Relaxed structures from a DFT study of P on O's site in TiO2 (P42/mnm)

They can include metastable forms and reference structures, such as a clean host or a free molecule. Learned potentials proposed many of the starting structures, and made any amorphous part.

A periodic cell (O51PTi26, charge -1), relaxed in r2SCAN:
78
Lattice="9.1927 0 -2.9531 0 4.5963 -8.8593 4.5963 9.1927 0" pbc="T T T"
O 8.279 5.467 -10.319
Ti 6.847 6.879 -10.324
O 10.087 8.291 -10.331
O 8.273 10.06 -10.325
Ti 11.351 11.487 -10.293
O 10.037 12.87 -10.308
Ti 4.304 4.772 -8.863
P 1.826 5.499 -8.872
O 5.97 5.996 -8.86
O 7.791 7.759 -8.866
O 3.212 7.905 -8.859
O 6.015 10.563 -8.863
O 7.807 12.336 -8.861
O 12.346 12.375 -8.866
Ti 9.299 4.601 -8.849
O 10.612 5.988 -8.841
Ti 4.661 9.239 -8.831
Ti 9.132 9.154 -8.82
O 10.574 10.554 -8.834
O 5.455 3.691 -7.405
O 8.29 5.476 -7.391
Ti 6.849 6.854 -7.382
O 5.494 8.276 -7.373
O 10.087 8.264 -7.391
O 3.698 10.076 -7.359
O 8.291 10.064 -7.38
O 12.906 10.107 -7.363
Ti 6.882 11.497 -7.363
Ti 11.459 11.566 -7.414
Ti 2.369 7.136 -7.322
O 5.419 12.76 -7.34
O 3.878 5.67 -7.208
O 3.197 3.21 -5.942
O 7.792 3.195 -5.917
Ti 4.63 4.545 -5.938
Ti 9.149 4.583 -5.942
O 10.592 5.941 -5.908
O 6.072 5.97 -5.869
O 7.807 7.788 -5.926
Ti 9.26 9.188 -5.912
Ti 4.584 9.27 -5.888
O 6.029 10.553 -5.905
O 10.597 10.582 -5.901
O 3.257 7.834 -5.762
Ti 11.461 6.817 -4.464
Ti 6.924 6.954 -4.474
O 10.109 8.251 -4.458
O 8.317 10.066 -4.454
Ti 2.351 2.218 -4.412
Ti 6.882 2.309 -4.427
O 0.888 3.671 -4.431
O 5.551 3.69 -4.418
O 10.076 3.687 -4.432
O 3.736 5.502 -4.418
O 8.307 5.497 -4.431
Ti 2.347 6.861 -4.415
O 5.529 8.294 -4.407
O 12.91 10.085 -4.434
O 3.264 3.239 -3.108
O 6.087 1.334 -2.991
O 1.426 1.402 -2.971
Ti 4.655 4.657 -2.974
O 6.042 5.966 -2.975
Ti 4.641 9.204 -2.96
O 7.802 3.179 -2.943
Ti 9.114 4.625 -2.945
O 10.553 5.952 -2.943
O 12.326 7.663 -2.939
O 3.176 7.78 -2.928
O 7.807 7.801 -2.93
Ti 13.505 9.1 -2.941
Ti 9.242 9.15 -2.936
O 3.882 1.072 -1.657
Ti 2.384 2.566 -1.545
O 5.498 3.672 -1.479
O 3.71 5.473 -1.493
Ti 6.857 6.916 -1.501
O 5.417 8.159 -1.523

A periodic cell (O51PTi26, charge +1), relaxed in r2SCAN:
78
Lattice="9.1927 0 -2.9531 0 4.5963 -8.8593 4.5963 9.1927 0" pbc="T T T"
Ti 6.796 6.927 -10.303
O 10.078 8.221 -10.342
O 8.297 10.048 -10.32
Ti 11.371 11.462 -10.263
O 10.049 12.874 -10.304
O 8.27 5.541 -10.234
P 1.847 5.211 -9.312
Ti 4.344 4.738 -8.892
O 7.761 7.786 -8.857
Ti 4.586 9.248 -8.856
O 5.948 10.6 -8.902
O 12.354 12.376 -8.865
Ti 9.288 4.568 -8.812
O 5.937 6.02 -8.845
O 10.628 5.984 -8.834
O 3.161 7.742 -8.809
Ti 9.16 9.092 -8.796
O 10.567 10.558 -8.826
O 7.859 12.283 -8.834
O 5.465 3.728 -7.403
O 8.277 5.493 -7.38
Ti 6.839 6.833 -7.368
O 5.473 8.294 -7.378
O 10.096 8.267 -7.37
O 8.266 10.043 -7.392
O 3.667 10.063 -7.377
O 12.884 10.119 -7.373
Ti 6.858 11.519 -7.385
Ti 11.417 11.591 -7.401
O 5.417 12.834 -7.366
O 3.747 5.597 -7.263
Ti 2.381 7.03 -7.186
O 3.193 3.207 -5.966
O 7.784 3.201 -5.912
Ti 4.601 4.543 -5.927
Ti 9.095 4.602 -5.916
O 6.014 6 -5.878
O 10.58 5.971 -5.901
O 7.786 7.793 -5.909
Ti 4.656 9.247 -5.944
Ti 9.196 9.238 -5.908
O 5.992 10.581 -5.928
O 10.571 10.61 -5.901
O 3.193 7.852 -5.82
Ti 6.917 6.98 -4.462
O 10.119 8.267 -4.479
Ti 2.327 2.232 -4.421
Ti 6.859 2.31 -4.421
O 0.881 3.695 -4.415
O 5.534 3.726 -4.411
O 10.077 3.699 -4.426
O 3.722 5.53 -4.436
O 8.266 5.48 -4.411
Ti 11.413 6.845 -4.383
O 5.504 8.325 -4.414
O 8.299 10.068 -4.45
O 12.898 10.105 -4.438
Ti 2.323 6.867 -4.307
O 3.261 3.262 -3.15
O 6.11 1.327 -2.982
O 1.4 1.458 -3.005
Ti 9.153 4.54 -2.957
Ti 4.642 4.696 -2.984
Ti 4.54 9.292 -3.04
O 7.778 3.198 -2.933
O 10.537 5.967 -2.932
O 5.952 6.081 -2.904
O 12.355 7.679 -2.946
O 3.256 7.77 -2.892
O 7.828 7.775 -2.942
Ti 9.268 9.137 -2.944
Ti 8.807 0.018 -2.835
O 3.895 1.072 -1.693
Ti 2.428 2.615 -1.603
O 5.457 3.687 -1.49
O 3.625 5.41 -1.479
Ti 7.005 6.793 -1.491
O 5.771 8.581 -1.328

A periodic cell (O51PTi26, atomic moments summing to 0.6 μB), relaxed in r2SCAN:
78
Lattice="9.1927 0 -2.9531 0 4.5963 -8.8593 4.5963 9.1927 0" pbc="T T T"
O 8.227 5.449 -10.299
Ti 6.877 6.931 -10.343
O 10.108 8.293 -10.328
O 8.283 10.08 -10.325
Ti 11.416 11.38 -10.289
O 10.102 12.848 -10.331
Ti 4.679 4.639 -8.863
P 1.546 5.668 -8.877
O 6.032 5.984 -8.852
O 7.806 7.776 -8.867
O 6.024 10.587 -8.867
O 12.363 12.347 -8.869
O 7.757 12.457 -8.867
Ti 9.307 4.618 -8.85
O 10.614 5.991 -8.84
O 3.248 7.879 -8.85
Ti 9.12 9.209 -8.827
Ti 4.699 9.25 -8.84
O 10.585 10.538 -8.819
O 5.508 3.678 -7.388
O 8.299 5.465 -7.375
O 3.807 5.563 -7.373
Ti 6.939 6.868 -7.36
Ti 11.493 6.903 -7.363
O 5.524 8.282 -7.387
O 10.082 8.27 -7.382
O 8.293 10.091 -7.379
O 12.916 10.085 -7.377
Ti 11.549 11.519 -7.405
Ti 6.885 11.564 -7.374
O 5.403 12.788 -7.354
Ti 2.415 7.156 -7.31
O 3.699 10.035 -7.349
O 3.195 3.223 -5.945
O 7.816 3.165 -5.903
Ti 9.178 4.542 -5.916
Ti 4.558 4.599 -5.948
O 10.585 5.932 -5.918
O 6.029 5.997 -5.898
O 7.819 7.777 -5.909
Ti 4.662 9.22 -5.888
Ti 9.254 9.194 -5.904
O 6.034 10.563 -5.922
O 10.589 10.579 -5.903
O 3.293 7.798 -5.755
O 5.542 3.713 -4.454
Ti 11.433 6.805 -4.471
Ti 6.903 6.899 -4.459
Ti 2.31 2.219 -4.408
Ti 6.815 2.318 -4.438
O 0.896 3.66 -4.438
O 10.125 3.682 -4.428
O 3.725 5.498 -4.437
O 8.299 5.467 -4.436
O 5.54 8.288 -4.4
O 10.107 8.259 -4.431
O 8.311 10.061 -4.439
O 12.837 10.051 -4.448
O 3.293 3.208 -3.126
O 1.423 1.397 -2.975
O 6.03 1.371 -2.966
Ti 4.647 4.677 -2.983
O 6.038 5.977 -2.966
O 7.81 3.164 -2.949
Ti 9.135 4.607 -2.94
O 10.543 5.932 -2.944
O 12.343 7.565 -2.945
O 3.169 7.765 -2.923
O 7.809 7.799 -2.939
Ti 13.374 9.081 -2.935
Ti 4.633 9.207 -2.945
Ti 9.191 9.173 -2.938
O 3.822 0.964 -1.506
Ti 2.481 2.559 -1.543
O 5.505 3.681 -1.481
O 3.697 5.442 -1.504
Ti 6.864 6.981 -1.48
O 5.404 8.18 -1.515

A periodic cell (O51PTi26, charge +5), relaxed in r2SCAN:
78
Lattice="9.1927 0 -2.9531 0 4.5963 -8.8593 4.5963 9.1927 0" pbc="T T T"
Ti 13.552 13.69 -11.716
O 10.042 8.162 -10.376
O 10.074 12.837 -10.357
O 8.317 5.507 -10.331
Ti 6.865 6.858 -10.306
O 8.333 10.074 -10.283
Ti 11.461 11.314 -10.287
O 5.954 5.979 -8.862
O 10.628 5.952 -8.857
O 7.772 7.765 -8.855
O 6.005 10.686 -8.861
O 12.35 12.349 -8.884
Ti 4.704 4.522 -8.829
Ti 9.255 4.491 -8.827
O 3.206 7.911 -8.825
Ti 9.252 8.998 -8.842
Ti 4.831 9.248 -8.8
O 10.596 10.5 -8.846
O 7.869 12.341 -8.803
O 0.92 3.73 -7.412
O 5.474 3.683 -7.352
O 3.654 5.49 -7.438
O 8.286 5.493 -7.418
Ti 11.418 6.744 -7.359
Ti 6.905 6.862 -7.355
O 3.75 10.105 -7.36
O 8.277 10.058 -7.403
O 12.893 10.119 -7.364
Ti 11.433 11.511 -7.394
Ti 2.429 7.003 -7.286
O 10.058 8.207 -7.321
O 5.527 8.304 -7.342
Ti 6.963 11.546 -7.34
O 7.706 3.172 -5.902
Ti 8.96 4.587 -5.909
Ti 4.535 4.69 -5.907
O 5.976 5.992 -5.912
O 3.181 7.797 -5.873
O 7.753 7.794 -5.889
Ti 4.696 9.277 -5.896
Ti 9.088 9.256 -5.943
O 10.57 10.54 -5.904
O 3.181 3.221 -5.84
O 10.662 5.799 -5.805
O 6.022 10.611 -5.848
O 5.487 3.687 -4.459
Ti 6.81 2.22 -4.428
Ti 2.336 2.334 -4.351
O 0.839 3.637 -4.384
O 9.849 3.61 -4.432
O 3.743 5.533 -4.403
O 8.216 5.501 -4.413
Ti 6.84 6.971 -4.423
Ti 11.39 6.986 -4.43
O 10.04 8.248 -4.432
O 5.447 8.3 -4.388
O 8.28 10.114 -4.388
O 12.867 10.054 -4.388
O 10.688 5.746 -3.056
Ti 4.804 4.613 -3.001
O 7.811 7.766 -2.966
Ti 9.223 9.134 -2.983
Ti 4.393 9.178 -3.023
O 5.938 1.362 -2.918
O 7.697 3.182 -2.949
O 3.186 3.342 -2.918
Ti 8.991 4.544 -2.937
O 5.994 6.062 -2.876
O 12.351 7.734 -2.939
O 3.175 7.754 -2.919
O 1.456 1.291 -2.816
O 3.473 0.721 -1.462
O 5.536 3.717 -1.455
O 3.716 5.477 -1.454
Ti 2.411 4.092 -1.411
Ti 7.064 6.844 -1.45
O 5.792 8.595 -1.397
P 1.914 0.9 -1.345

A periodic cell (O51PTi26, charge +7), relaxed in r2SCAN:
78
Lattice="9.1927 0 -2.9531 0 4.5963 -8.8593 4.5963 9.1927 0" pbc="T T T"
Ti 13.518 13.69 -11.706
O 8.341 5.533 -10.332
Ti 6.921 6.905 -10.297
O 10.045 8.168 -10.347
O 8.345 10.077 -10.273
Ti 11.496 11.314 -10.26
O 10.039 12.842 -10.345
O 5.968 5.991 -8.868
O 12.343 12.372 -8.883
Ti 9.264 4.477 -8.816
Ti 4.67 4.564 -8.805
O 10.635 5.953 -8.842
O 7.774 7.799 -8.832
O 3.17 7.862 -8.833
Ti 9.304 9.027 -8.788
Ti 4.748 9.144 -8.775
O 10.586 10.521 -8.831
O 5.98 10.626 -8.803
O 7.84 12.341 -8.837
O 0.917 3.739 -7.419
O 5.446 3.709 -7.354
O 3.641 5.508 -7.421
O 8.303 5.514 -7.408
Ti 6.936 6.879 -7.397
O 3.736 10.085 -7.35
O 8.301 10.085 -7.388
O 12.861 10.155 -7.407
Ti 11.393 11.544 -7.384
Ti 6.964 11.576 -7.35
Ti 11.399 6.736 -7.329
O 10.044 8.195 -7.287
O 5.488 8.261 -7.327
Ti 2.437 7.044 -7.205
O 3.183 3.246 -5.858
O 7.703 3.224 -5.915
Ti 8.964 4.642 -5.883
Ti 4.502 4.711 -5.892
O 5.974 6.001 -5.904
O 7.71 7.834 -5.865
Ti 4.726 9.282 -5.876
Ti 9.069 9.279 -5.912
O 10.616 10.538 -5.886
O 6.048 10.603 -5.864
O 10.668 5.75 -5.783
O 3.169 7.821 -5.806
O 12.315 7.752 -5.844
Ti 6.856 2.311 -4.46
O 5.49 3.705 -4.463
Ti 6.749 6.938 -4.512
O 8.32 0.918 -4.368
Ti 2.362 2.367 -4.408
O 0.842 3.633 -4.369
O 9.833 3.575 -4.423
O 3.747 5.544 -4.379
O 8.246 5.586 -4.369
Ti 11.395 6.91 -4.393
O 10.015 8.193 -4.418
O 5.36 8.277 -4.359
O 8.349 10.156 -4.368
O 3.221 3.309 -2.956
Ti 4.813 4.613 -2.991
O 10.683 5.743 -3.02
Ti 4.23 9.225 -3.031
Ti 9.459 9.185 -2.992
O 6.079 10.348 -2.967
O 6.023 1.394 -2.92
O 7.701 3.233 -2.939
Ti 9.044 4.554 -2.923
O 6.027 6.075 -2.879
O 12.324 7.745 -2.93
O 7.568 8.149 -2.848
P 6.864 9.361 -2.124
Ti 2.407 3.998 -1.471
O 3.448 0.831 -1.44
O 5.539 3.722 -1.448
O 3.688 5.428 -1.449
Ti 6.978 6.66 -1.337
O 5.774 8.61 -1.321

A periodic cell (O51PTi26, charge +6, atomic moments summing to 0.6 μB), relaxed in r2SCAN:
78
Lattice="9.1927 0 -2.9531 0 4.5963 -8.8593 4.5963 9.1927 0" pbc="T T T"
Ti 13.486 13.681 -11.695
O 10.051 8.151 -10.368
O 10.064 12.84 -10.354
O 8.3 5.507 -10.323
Ti 6.847 6.863 -10.302
O 8.347 10.058 -10.289
Ti 11.462 11.291 -10.272
O 5.955 5.981 -8.857
O 10.636 5.959 -8.862
O 7.771 7.765 -8.856
O 5.997 10.685 -8.879
O 12.351 12.341 -8.889
Ti 4.72 4.513 -8.811
Ti 9.261 4.487 -8.824
O 3.184 7.879 -8.841
Ti 9.26 8.985 -8.83
Ti 4.814 9.24 -8.803
O 10.585 10.501 -8.836
O 7.877 12.351 -8.823
O 0.912 3.743 -7.432
O 3.655 5.501 -7.443
O 8.292 5.487 -7.413
Ti 6.921 6.866 -7.364
O 3.743 10.087 -7.359
O 8.275 10.063 -7.417
O 12.872 10.116 -7.393
Ti 11.429 11.514 -7.39
Ti 6.942 11.555 -7.388
O 5.484 3.698 -7.346
Ti 11.399 6.726 -7.346
O 10.051 8.196 -7.313
O 5.524 8.298 -7.349
Ti 2.467 7.036 -7.236
Ti 9.08 9.276 -5.956
O 3.194 3.24 -5.886
O 7.714 3.165 -5.904
Ti 8.956 4.582 -5.9
Ti 4.549 4.734 -5.904
O 5.98 6.011 -5.903
O 7.747 7.806 -5.886
Ti 4.736 9.28 -5.898
O 10.583 10.533 -5.903
O 6.036 10.626 -5.869
O 10.665 5.77 -5.792
O 3.202 7.806 -5.825
O 5.489 3.695 -4.467
Ti 6.807 2.237 -4.428
Ti 2.399 2.392 -4.426
O 0.85 3.644 -4.393
O 9.856 3.567 -4.427
O 3.741 5.532 -4.393
O 8.227 5.502 -4.404
Ti 11.377 6.948 -4.41
Ti 6.853 6.983 -4.418
O 10.039 8.234 -4.448
O 5.44 8.318 -4.361
O 8.295 10.121 -4.391
O 12.896 10.068 -4.38
O 10.684 5.726 -3.054
Ti 4.815 4.621 -3.002
Ti 9.278 9.109 -3.01
Ti 4.308 9.176 -3.048
O 1.44 1.295 -2.907
O 5.952 1.355 -2.925
O 7.693 3.18 -2.946
O 3.196 3.334 -2.935
Ti 9.011 4.507 -2.94
O 5.999 6.074 -2.872
O 3.149 7.742 -2.911
O 12.322 7.721 -2.929
O 7.796 7.803 -2.949
P 1.979 0.826 -1.566
O 3.493 0.789 -1.479
O 5.529 3.715 -1.455
O 3.71 5.473 -1.455
Ti 7.104 6.801 -1.455
Ti 2.416 4.072 -1.432
O 5.815 8.663 -1.339

A periodic cell (O51PTi26, charge +7), relaxed in r2SCAN:
78
Lattice="9.1927 0 -2.9531 0 4.5963 -8.8593 4.5963 9.1927 0" pbc="T T T"
O 8.34 5.45 -10.4
O 10.069 8.201 -10.361
Ti 7.099 6.833 -10.309
O 8.268 10.016 -10.311
O 10.14 12.853 -10.345
Ti 11.475 11.475 -10.231
O 5.783 6.105 -8.965
Ti 9.292 4.531 -8.871
O 10.594 6.012 -8.892
Ti 4.684 4.421 -8.813
O 7.786 7.749 -8.829
O 3.297 7.761 -8.838
Ti 9.188 9.078 -8.837
Ti 4.604 9.383 -8.816
O 10.562 10.55 -8.821
O 5.987 10.645 -8.838
O 7.876 12.282 -8.836
O 12.414 12.301 -8.826
Ti 4.506 13.485 -8.819
O 8.187 5.458 -7.494
O 0.972 3.725 -7.428
O 3.623 5.435 -7.441
Ti 11.413 6.904 -7.398
Ti 6.705 6.968 -7.395
O 5.504 8.379 -7.36
O 8.276 10.038 -7.367
O 3.651 10.089 -7.356
Ti 11.456 11.314 -7.381
Ti 6.994 11.435 -7.357
O 5.562 3.693 -7.308
Ti 2.445 7.014 -7.271
O 10.087 8.29 -7.35
O 12.83 9.959 -7.324
Ti 9.068 4.851 -6.063
Ti 4.527 4.667 -5.961
O 3.21 3.186 -5.864
O 5.94 6.011 -5.929
O 10.53 5.998 -5.905
O 7.805 7.716 -5.925
O 3.221 7.804 -5.89
Ti 9.113 9.162 -5.872
Ti 4.652 9.355 -5.884
O 5.972 10.67 -5.863
O 8.096 2.979 -5.802
O 10.575 10.604 -5.834
P 9.3 2.26 -5.072
O 3.633 5.523 -4.452
Ti 6.93 6.799 -4.477
O 5.546 8.274 -4.489
Ti 2.384 2.365 -4.399
O 0.92 3.786 -4.385
O 5.472 3.8 -4.434
O 8.249 5.393 -4.439
Ti 11.348 6.809 -4.392
O 10.096 8.293 -4.425
O 8.207 10.043 -4.386
O 8.543 1.127 -4.322
Ti 6.5 2.354 -4.267
O 9.983 3.381 -4.334
O 1.094 1.502 -2.996
O 7.682 3.176 -2.954
Ti 4.536 4.841 -2.972
O 10.535 5.92 -2.952
O 7.823 7.675 -2.974
O 12.343 7.735 -2.954
Ti 4.624 8.832 -3.048
Ti 9.125 9.005 -2.961
O 3.312 3.186 -2.94
Ti 9.152 4.591 -2.876
O 5.951 6.061 -2.936
O 3.176 7.724 -2.914
O 5.733 1.499 -2.8
O 5.435 3.744 -1.453
O 3.583 0.642 -1.44
Ti 4.073 2.39 -1.45
O 3.649 5.535 -1.448
Ti 6.945 6.872 -1.448
O 5.553 8.335 -1.447

A periodic cell (O51PTi26, charge +5), relaxed in r2SCAN:
78
Lattice="9.1927 0 -2.9531 0 4.5963 -8.8593 4.5963 9.1927 0" pbc="T T T"
O 8.335 5.467 -10.397
O 10.069 8.231 -10.404
O 10.142 12.855 -10.358
Ti 7.095 6.862 -10.345
O 8.269 10.058 -10.321
Ti 11.463 11.455 -10.236
O 5.781 6.117 -8.996
O 10.59 6.018 -8.907
O 3.321 7.792 -8.863
O 7.804 7.757 -8.853
Ti 9.198 9.154 -8.852
O 12.394 12.352 -8.858
Ti 4.668 4.442 -8.845
Ti 9.257 4.593 -8.84
Ti 4.632 9.428 -8.823
O 10.567 10.562 -8.846
O 6.002 10.665 -8.841
O 7.841 12.331 -8.849
Ti 4.507 13.512 -8.823
O 3.618 5.46 -7.451
O 8.223 5.46 -7.454
O 0.948 3.718 -7.405
Ti 11.366 6.888 -7.38
Ti 6.769 6.964 -7.405
O 10.068 8.287 -7.375
O 5.515 8.372 -7.383
O 3.689 10.111 -7.354
O 8.283 10.076 -7.392
O 12.877 10.064 -7.363
O 5.489 3.698 -7.349
Ti 2.415 7.022 -7.328
Ti 11.526 11.43 -7.338
Ti 6.983 11.504 -7.326
Ti 9.026 4.608 -5.998
Ti 4.521 4.672 -5.976
O 7.772 7.774 -5.954
O 7.705 3.214 -5.905
O 10.541 5.945 -5.917
O 5.949 6.023 -5.937
O 3.192 7.808 -5.924
Ti 9.14 9.222 -5.898
Ti 4.682 9.294 -5.893
O 6.007 10.635 -5.86
O 10.579 10.569 -5.858
O 3.191 3.198 -5.837
O 8.29 5.494 -4.452
O 3.651 5.553 -4.462
Ti 6.946 6.864 -4.487
O 10.08 8.265 -4.457
O 8.551 1.15 -4.38
Ti 6.668 2.432 -4.402
O 9.883 3.481 -4.44
O 0.896 3.711 -4.408
O 5.466 3.794 -4.45
Ti 11.352 6.786 -4.431
O 5.509 8.304 -4.435
O 8.236 10.051 -4.405
Ti 2.336 2.33 -4.328
O 7.709 3.231 -2.957
Ti 4.576 4.842 -3.015
O 10.56 5.928 -2.96
O 5.998 6.046 -2.961
O 7.82 7.736 -2.977
O 12.342 7.758 -2.975
Ti 4.532 8.983 -3.036
Ti 9.21 9.062 -2.994
O 1.271 1.46 -2.85
O 5.805 1.508 -2.864
O 3.345 3.195 -2.932
Ti 9.137 4.64 -2.906
O 3.137 7.778 -2.935
O 3.625 0.673 -1.48
O 5.481 3.766 -1.471
O 3.682 5.55 -1.475
Ti 6.937 6.936 -1.476
O 5.494 8.295 -1.479
P 0.85 1.921 -1.383
Ti 4.138 2.411 -1.442

A periodic cell (O51PTi26, charge +6, atomic moments summing to 0.6 μB), relaxed in r2SCAN:
78
Lattice="9.1927 0 -2.9531 0 4.5963 -8.8593 4.5963 9.1927 0" pbc="T T T"
O 8.342 5.458 -10.414
O 10.071 8.22 -10.395
O 10.135 12.862 -10.353
Ti 7.101 6.843 -10.348
O 8.267 10.061 -10.304
Ti 11.444 11.452 -10.211
O 5.781 6.126 -9.002
Ti 9.273 4.58 -8.86
O 10.596 6.019 -8.909
O 3.302 7.779 -8.866
O 7.802 7.751 -8.857
O 5.988 10.668 -8.851
Ti 4.67 4.444 -8.834
Ti 9.22 9.125 -8.835
Ti 4.618 9.416 -8.826
O 10.568 10.552 -8.819
O 7.847 12.326 -8.849
O 12.399 12.338 -8.847
Ti 4.493 13.452 -8.8
O 8.216 5.463 -7.477
O 0.951 3.699 -7.404
O 3.623 5.478 -7.45
Ti 11.357 6.864 -7.368
Ti 6.759 6.99 -7.411
O 10.071 8.281 -7.362
O 5.505 8.381 -7.378
O 3.67 10.105 -7.355
O 8.284 10.061 -7.392
Ti 6.989 11.46 -7.363
O 5.504 3.703 -7.342
Ti 2.447 7.058 -7.278
O 12.892 10.046 -7.32
Ti 11.531 11.429 -7.316
Ti 4.539 4.713 -5.985
Ti 8.995 4.657 -6.03
O 7.779 7.769 -5.951
O 3.211 3.212 -5.877
O 7.739 3.196 -5.878
O 10.521 5.941 -5.911
O 5.962 6.022 -5.942
O 3.202 7.831 -5.879
Ti 9.145 9.221 -5.882
Ti 4.674 9.343 -5.896
O 6.012 10.645 -5.862
O 10.585 10.571 -5.843
O 3.64 5.549 -4.462
Ti 6.959 6.855 -4.493
O 5.51 8.278 -4.468
Ti 2.401 2.394 -4.41
Ti 6.627 2.465 -4.388
O 9.941 3.478 -4.446
O 0.897 3.725 -4.407
O 5.454 3.815 -4.444
O 8.287 5.467 -4.439
Ti 11.319 6.766 -4.414
O 10.076 8.266 -4.45
O 8.244 10.065 -4.407
O 8.62 1.177 -4.326
Ti 4.552 8.896 -3.065
O 7.713 3.227 -2.961
Ti 4.56 4.858 -2.996
O 5.979 6.066 -2.955
O 7.821 7.734 -2.982
O 12.32 7.733 -2.966
Ti 9.198 9.067 -2.99
O 1.274 1.445 -2.921
O 5.799 1.512 -2.86
O 3.34 3.194 -2.939
Ti 9.109 4.645 -2.865
O 10.543 5.92 -2.943
O 3.138 7.749 -2.922
P 0.781 1.966 -1.579
O 3.611 0.677 -1.475
O 5.478 3.779 -1.469
O 3.661 5.546 -1.464
Ti 6.938 6.94 -1.486
O 5.513 8.325 -1.463
Ti 4.142 2.416 -1.444
